Relaxed structures: Mn2CrGeS6

A uniaxial stress strained Mn2CrGeS6 along [0001]. Positive strain is tensile. Indices refer to the conventional cell of the ordered crystal (R3). The atoms and the rest of the lattice relaxed, so that the only stress is the imposed one.

Mn2CrGeS6 (R3), +1.5% uniaxial strain along [0001], spin-polarized, relaxed in PBEsol:
{"group": "R3", "cell": {"a": 5.85, "c": 15.913}, "sites": [["Cr", "3a", 0, 0, 0.31], ["Ge", "3a", 0, 0, 0.8042], ["Mn", "3a", 0, 0, 0.0022], ["Mn", "3a", 0, 0, 0.5034], ["S", "9b", 0.0264, 0.6802, 0.5749], ["S", "9b", 0.0462, 0.3524, 0.0737]]}

Mn2CrGeS6 (R3), +3% uniaxial strain along [0001], spin-polarized, relaxed in PBEsol:
{"group": "R3", "cell": {"a": 5.825, "c": 16.148}, "sites": [["Cr", "3a", 0, 0, 0.6896], ["Ge", "3a", 0, 0, 0.1952], ["Mn", "3a", 0, 0, 0.4968], ["Mn", "3a", 0, 0, 0.9982], ["S", "9b", 0.013, 0.6535, 0.7584], ["S", "9b", 0.019, 0.3797, 0.2598]]}

Mn2CrGeS6 (R3), +4.5% uniaxial strain along [0001], spin-polarized, relaxed in PBEsol:
{"group": "R3", "cell": {"a": 5.801, "c": 16.384}, "sites": [["Cr", "3a", 0, 0, 0.3109], ["Ge", "3a", 0, 0, 0.8053], ["Mn", "3a", 0, 0, 0.0013], ["Mn", "3a", 0, 0, 0.503], ["S", "9b", 0.026, 0.6795, 0.5749], ["S", "9b", 0.0465, 0.3521, 0.0734]]}

Mn2CrGeS6 (R3), +4.5% uniaxial strain along [0001], other dimensions held, spin-polarized, relaxed in PBEsol:
{"group": "R3", "cell": {"a": 5.876, "c": 16.384}, "sites": [["Cr", "3a", 0, 0, 0.689], ["Ge", "3a", 0, 0, 0.1948], ["Mn", "3a", 0, 0, 0.4969], ["Mn", "3a", 0, 0, 0.9992], ["S", "9b", 0.0118, 0.6918, 0.0914], ["S", "9b", 0.019, 0.3817, 0.2601]]}
